Relaxed structures: BP

A uniaxial stress strained BP along [1-100]. Positive strain is tensile. The atoms and the rest of the lattice relaxed, so that the only stress is the imposed one.

BP (P-6m2), relaxed in r2SCAN+rVV10 (our DFT code):
{"group": "P-6m2", "cell": {"a": 3.202, "c": 7.388}, "sites": [["B", "1a", 0, 0, 0], ["B", "1d", "1/3", "2/3", 0.5], ["P", "1b", 0, 0, 0.5], ["P", "1e", "2/3", "1/3", 0]]}

BP (P-6m2), relaxed in rVV10 (VASP):
{"group": "P-6m2", "cell": {"a": 3.217, "c": 7.398}, "sites": [["B", "1a", 0, 0, 0], ["B", "1d", "1/3", "2/3", 0.5], ["P", "1b", 0, 0, 0.5], ["P", "1e", "2/3", "1/3", 0]]}

BP (P-6m2), -1% uniaxial strain along [1-100], relaxed in r2SCAN+rVV10 (our DFT code):
{"group": "Amm2", "cell": {"a": 7.385, "b": 3.211, "c": 5.49}, "sites": [["B", "2a", 0, 0, 0.9991], ["B", "2b", 0.5, 0, 0.3352], ["P", "2a", 0, 0, 0.6647], ["P", "2b", 0.5, 0, 0.0008]]}

BP (P-6m2), -1% uniaxial strain along [1-100], relaxed in rVV10 (VASP):
{"group": "Pm", "cell": {"a": 3.195, "b": 7.397, "c": 3.195, "beta": 119.36}, "sites": [["B", "1a", 0.0001, 0, 0.0002], ["B", "1b", 0.3343, 0.5, 0.6653], ["P", "1a", 0.6657, 0, 0.3347], ["P", "1b", 0.9999, 0.5, 0.9997]]}

BP (P-6m2), -1% uniaxial strain along [1-100], relaxed in LDA (our DFT code):
{"group": "Amm2", "cell": {"a": 7.078, "b": 3.19, "c": 5.453}, "sites": [["B", "2a", 0, 0, 0.9984], ["B", "2b", 0.5, 0, 0.3361], ["P", "2a", 0, 0, 0.6638], ["P", "2b", 0.5, 0, 0.0015]]}

BP (P-6m2), -2% uniaxial strain along [1-100], relaxed in r2SCAN+rVV10 (our DFT code):
{"group": "Amm2", "cell": {"a": 7.382, "b": 3.22, "c": 5.435}, "sites": [["B", "2a", 0, 0, 0.9975], ["B", "2b", 0.5, 0, 0.3382], ["P", "2a", 0, 0, 0.6618], ["P", "2b", 0.5, 0, 0.0025]]}

BP (P-6m2), -2% uniaxial strain along [1-100], relaxed in rVV10 (VASP):
{"group": "Amm2", "cell": {"a": 7.393, "b": 3.235, "c": 5.46}, "sites": [["B", "2a", 0, 0, 0.9974], ["B", "2b", 0.5, 0, 0.3382], ["P", "2a", 0, 0, 0.6618], ["P", "2b", 0.5, 0, 0.0026]]}

BP (P-6m2), -2% uniaxial strain along [1-100], relaxed in LDA (our DFT code):
{"group": "Amm2", "cell": {"a": 7.075, "b": 3.2, "c": 5.398}, "sites": [["B", "2a", 0, 0, 0.9967], ["B", "2b", 0.5, 0, 0.3392], ["P", "2a", 0, 0, 0.6608], ["P", "2b", 0.5, 0, 0.0033]]}

BP (P-6m2), -3% uniaxial strain along [1-100], relaxed in r2SCAN+rVV10 (our DFT code):
{"group": "Amm2", "cell": {"a": 7.377, "b": 3.23, "c": 5.38}, "sites": [["B", "2a", 0, 0, 0.9961], ["B", "2b", 0.5, 0, 0.3409], ["P", "2a", 0, 0, 0.6591], ["P", "2b", 0.5, 0, 0.0039]]}

BP (P-6m2), -3% uniaxial strain along [1-100], relaxed in rVV10 (VASP):
{"group": "Amm2", "cell": {"a": 7.389, "b": 3.245, "c": 5.404}, "sites": [["B", "2a", 0, 0, 0.9959], ["B", "2b", 0.5, 0, 0.3411], ["P", "2a", 0, 0, 0.659], ["P", "2b", 0.5, 0, 0.0041]]}

BP (P-6m2), -3% uniaxial strain along [1-100], relaxed in LDA (our DFT code):
{"group": "Amm2", "cell": {"a": 7.07, "b": 3.211, "c": 5.343}, "sites": [["B", "2a", 0, 0, 0.995], ["B", "2b", 0.5, 0, 0.3423], ["P", "2a", 0, 0, 0.6577], ["P", "2b", 0.5, 0, 0.005]]}

BP (P-6m2), -3% uniaxial strain along [1-100], other dimensions held, relaxed in r2SCAN+rVV10 (our DFT code):
{"group": "Pm", "cell": {"a": 3.13, "b": 7.391, "c": 3.13, "beta": 118.48}, "sites": [["B", "1a", 0.9968, 0, 0.0029], ["B", "1b", 0.3395, 0.5, 0.6608], ["P", "1a", 0.6605, 0, 0.3392], ["P", "1b", 0.0032, 0.5, 0.9971]]}

BP (P-6m2), -3% uniaxial strain along [1-100], other dimensions held, relaxed in rVV10 (VASP):
{"group": "Pm", "cell": {"a": 3.144, "b": 7.398, "c": 3.144, "beta": 118.48}, "sites": [["B", "1a", 0.9969, 0, 0.0034], ["B", "1b", 0.3393, 0.5, 0.6604], ["P", "1a", 0.6607, 0, 0.3396], ["P", "1b", 0.0031, 0.5, 0.9966]]}

BP (P-6m2), -3% uniaxial strain along [1-100], other dimensions held, relaxed in LDA (our DFT code):
{"group": "Pm", "cell": {"a": 3.109, "b": 7.079, "c": 3.109, "beta": 118.48}, "sites": [["B", "1a", 0.9963, 0, 0.0041], ["B", "1b", 0.3401, 0.5, 0.6595], ["P", "1a", 0.6599, 0, 0.3405], ["P", "1b", 0.0037, 0.5, 0.996]]}
